Relaxed structures: IrCo7

In IrCo7, every Co atom was replaced by Al, Mo or Ru. Each began in the structure of IrCo7, and the atoms and the lattice relaxed within its symmetry.

IrAl7 (Fm-3m), relaxed in r2SCAN (VASP):
{"group": "Fm-3m", "cell": {"a": 7.822}, "sites": [["Al", "4a", 0, 0, 0], ["Al", "24d", 0, 0.25, 0.25], ["Ir", "4b", 0, 0, 0.5]]}

IrAl7 (Fm-3m), relaxed in PBEsol (Quantum ESPRESSO):
{"group": "Fm-3m", "cell": {"a": 7.836}, "sites": [["Al", "4a", 0, 0, 0], ["Al", "24d", 0, 0.25, 0.25], ["Ir", "4b", 0, 0, 0.5]]}

IrMo7 (Fm-3m), unstable to distortion according to a learned potential, relaxed in PBEsol (Quantum ESPRESSO):
{"group": "Fm-3m", "cell": {"a": 7.866}, "sites": [["Ir", "4b", 0, 0, 0.5], ["Mo", "4a", 0, 0, 0], ["Mo", "24d", 0, 0.25, 0.25]]}

IrRu7 (Fm-3m), relaxed in r2SCAN (VASP):
{"group": "Fm-3m", "cell": {"a": 7.593}, "sites": [["Ir", "4b", 0, 0, 0.5], ["Ru", "4a", 0, 0, 0], ["Ru", "24d", 0, 0.25, 0.25]]}

IrRu7 (Fm-3m), held on the lattice of IrCo7, relaxed in r2SCAN (VASP):
{"group": "Fm-3m", "cell": {"a": 7.17}, "sites": [["Ir", "4b", 0, 0, 0.5], ["Ru", "4a", 0, 0, 0], ["Ru", "24d", 0, 0.25, 0.25]]}

IrRu7 (Fm-3m), held on the lattice of IrCo7, relaxed in PBEsol (Quantum ESPRESSO):
{"group": "Fm-3m", "cell": {"a": 7.062}, "sites": [["Ir", "4b", 0, 0, 0.5], ["Ru", "4a", 0, 0, 0], ["Ru", "24d", 0, 0.25, 0.25]]}
